Relaxed structures: InBP2

In InBP2, one P atom in 14 (4-fold site) was replaced by Si, Ge or Se. All runs used one cell of 28 atoms, in which the atoms and the lattice relaxed.

Si substituting for P (4-fold site) in InBP2 (R3m), 1 in 14, relaxed in PBE (VASP):
{"group": "R3", "cell": {"a": 9.647, "c": 19.17}, "sites": [["B", "3a", 0, 0, 0.6412], ["B", "9b", 0.0475, 0.2385, 0.3131], ["B", "9b", 0.1439, 0.7164, 0.6461], ["In", "3a", 0, 0, 0.1472], ["In", "9b", 0.0444, 0.2316, 0.8164], ["In", "9b", 0.1411, 0.7163, 0.146], ["P", "3a", 0, 0, 0.2812], ["P", "9b", 0.0484, 0.24, 0.9486], ["P", "9b", 0.0487, 0.239, 0.4145], ["P", "9b", 0.1431, 0.714, 0.2795], ["P", "9b", 0.1463, 0.72, 0.7475], ["Si", "3a", 0, 0, 0.7452]]}

Ge substituting for P (4-fold site) in InBP2 (R3m), 1 in 14, relaxed in PBE (VASP):
{"group": "R3", "cell": {"a": 9.639, "c": 19.242}, "sites": [["B", "3a", 0, 0, 0.2179], ["B", "9b", 0.0501, 0.8109, 0.8776], ["B", "9b", 0.1419, 0.4278, 0.2106], ["Ge", "3a", 0, 0, 0.1117], ["In", "3a", 0, 0, 0.7099], ["In", "9b", 0.0501, 0.8078, 0.378], ["In", "9b", 0.1428, 0.431, 0.7062], ["P", "3a", 0, 0, 0.5756], ["P", "9b", 0.0471, 0.8097, 0.2448], ["P", "9b", 0.0531, 0.8126, 0.7766], ["P", "9b", 0.1413, 0.4263, 0.5748], ["P", "9b", 0.1437, 0.4276, 0.1096]]}

Se substituting for P (4-fold site) in InBP2 (R3m), 1 in 14, relaxed in PBE (VASP):
{"group": "R3", "cell": {"a": 9.696, "c": 19.188}, "sites": [["B", "3a", 0, 0, 0.6368], ["B", "9b", 0.0471, 0.2396, 0.3128], ["B", "9b", 0.1449, 0.7168, 0.6465], ["In", "3a", 0, 0, 0.147], ["In", "9b", 0.0501, 0.2504, 0.8174], ["In", "9b", 0.1456, 0.7172, 0.146], ["P", "3a", 0, 0, 0.2814], ["P", "9b", 0.0478, 0.2372, 0.9498], ["P", "9b", 0.0516, 0.2405, 0.414], ["P", "9b", 0.1422, 0.7147, 0.7477], ["P", "9b", 0.1436, 0.7146, 0.279], ["Se", "3a", 0, 0, 0.7454]]}
